Relaxed structures: YAuSi

In YAuSi, every Au atom was replaced by Ni, Cu or Ag. Each began in the structure of YAuSi, and the atoms and the lattice relaxed within its symmetry.

YAuSi (P-6m2), relaxed in AM05 (VASP):
{"group": "P-6m2", "cell": {"a": 4.276, "c": 3.716}, "sites": [["Au", "1d", "1/3", "2/3", 0.5], ["Si", "1f", "2/3", "1/3", 0.5], ["Y", "1a", 0, 0, 0]]}

YAuSi (P-6m2), relaxed in OFR2 (VASP):
{"group": "P-6m2", "cell": {"a": 4.215, "c": 3.95}, "sites": [["Au", "1d", "1/3", "2/3", 0.5], ["Si", "1f", "2/3", "1/3", 0.5], ["Y", "1a", 0, 0, 0]]}

YNiSi (P-6m2), relaxed in AM05 (VASP):
{"group": "P-6m2", "cell": {"a": 4.054, "c": 3.625}, "sites": [["Ni", "1d", "1/3", "2/3", 0.5], ["Si", "1f", "2/3", "1/3", 0.5], ["Y", "1a", 0, 0, 0]]}

YNiSi (P-6m2), relaxed in r2SCAN (our DFT code) (doubtful: it relaxed to a cell whose proportions differ from the given one's by over 8%):
{"group": "P-6m2", "cell": {"a": 3.93, "c": 4.081}, "sites": [["Ni", "1d", "1/3", "2/3", 0.5], ["Si", "1f", "2/3", "1/3", 0.5], ["Y", "1a", 0, 0, 0]]}

YNiSi (P-6m2), relaxed in OFR2 (VASP):
{"group": "P-6m2", "cell": {"a": 3.978, "c": 3.868}, "sites": [["Ni", "1d", "1/3", "2/3", 0.5], ["Si", "1f", "2/3", "1/3", 0.5], ["Y", "1a", 0, 0, 0]]}

YCuSi (P-6m2), relaxed in PBEsol (our DFT code):
{"group": "P-6m2", "cell": {"a": 4.071, "c": 3.755}, "sites": [["Cu", "1d", "1/3", "2/3", 0.5], ["Si", "1f", "2/3", "1/3", 0.5], ["Y", "1a", 0, 0, 0]]}

YCuSi (P-6m2), relaxed in AM05 (VASP):
{"group": "P-6m2", "cell": {"a": 4.088, "c": 3.709}, "sites": [["Cu", "1d", "1/3", "2/3", 0.5], ["Si", "1f", "2/3", "1/3", 0.5], ["Y", "1a", 0, 0, 0]]}

YCuSi (P-6m2), relaxed in OFR2 (VASP) (doubtful: it relaxed to a cell whose proportions differ from the given one's by over 8%):
{"group": "P-6m2", "cell": {"a": 3.999, "c": 3.996}, "sites": [["Cu", "1d", "1/3", "2/3", 0.5], ["Si", "1f", "2/3", "1/3", 0.5], ["Y", "1a", 0, 0, 0]]}

YAgSi (P-6m2), relaxed in AM05 (VASP):
{"group": "P-6m2", "cell": {"a": 4.363, "c": 3.553}, "sites": [["Ag", "1d", "1/3", "2/3", 0.5], ["Si", "1f", "2/3", "1/3", 0.5], ["Y", "1a", 0, 0, 0]]}

YAgSi (P-6m2), relaxed in r2SCAN (our DFT code):
{"group": "P-6m2", "cell": {"a": 4.336, "c": 3.791}, "sites": [["Ag", "1d", "1/3", "2/3", 0.5], ["Si", "1f", "2/3", "1/3", 0.5], ["Y", "1a", 0, 0, 0]]}

YAgSi (P-6m2), relaxed in OFR2 (VASP):
{"group": "P-6m2", "cell": {"a": 4.317, "c": 3.732}, "sites": [["Ag", "1d", "1/3", "2/3", 0.5], ["Si", "1f", "2/3", "1/3", 0.5], ["Y", "1a", 0, 0, 0]]}

YNiSi (P-6m2), held on the lattice of YAuSi, spin-polarized, relaxed in PBEsol (our DFT code):
{"group": "P-6m2", "cell": {"a": 4.274, "c": 3.742}, "sites": [["Ni", "1d", "1/3", "2/3", 0.5], ["Si", "1f", "2/3", "1/3", 0.5], ["Y", "1a", 0, 0, 0]]}

YNiSi (P-6m2), held on the lattice of YAuSi, spin-polarized, relaxed in AM05 (VASP):
{"group": "P-6m2", "cell": {"a": 4.276, "c": 3.716}, "sites": [["Ni", "1d", "1/3", "2/3", 0.5], ["Si", "1f", "2/3", "1/3", 0.5], ["Y", "1a", 0, 0, 0]]}

YNiSi (P-6m2), held on the lattice of YAuSi, spin-polarized, relaxed in r2SCAN (our DFT code) (doubtful: it relaxed to a cell whose proportions differ from the given one's by over 8%):
{"group": "P-6m2", "cell": {"a": 4.223, "c": 4.031}, "sites": [["Ni", "1d", "1/3", "2/3", 0.5], ["Si", "1f", "2/3", "1/3", 0.5], ["Y", "1a", 0, 0, 0]]}

YNiSi (P-6m2), held on the lattice of YAuSi, spin-polarized, relaxed in OFR2 (VASP):
{"group": "P-6m2", "cell": {"a": 4.215, "c": 3.95}, "sites": [["Ni", "1d", "1/3", "2/3", 0.5], ["Si", "1f", "2/3", "1/3", 0.5], ["Y", "1a", 0, 0, 0]]}
